Relaxed structures: MgSiTe3

In a sheet of MgSiTe3, every Te atom was replaced by S or Se. Each began in the structure of MgSiTe3, and the atoms and the in-plane lattice relaxed within its symmetry.

A sheet of MgSiTe3, relaxed in PBE:
5
Lattice="3.9263 0 0 -1.9632 3.4003 0 0 0 20.0533" pbc="T T F"
Te 1.963 1.133 6.522
Si 0 2.267 8.022
Te 0 0 9.717
Mg 1.963 1.133 11.868
Te 0 2.267 13.567

A sheet of MgSiS3, relaxed in PBE:
5
Lattice="3.4668 0 0 -1.7334 3.0023 0 0 0 19.1811" pbc="T T F"
S 1.733 1.001 6.56
Si 0 2.002 7.799
S 0 0 9.174
Mg 1.733 1.001 11.361
S 0 2.002 12.632

A sheet of MgSiSe3, relaxed in PBE:
5
Lattice="3.6406 0 0 -1.8203 3.1529 0 0 0 19.5233" pbc="T T F"
Se 1.82 1.051 6.535
Si 0 2.102 7.889
Se 0 0 9.406
Mg 1.82 1.051 11.535
Se 0 2.102 12.992
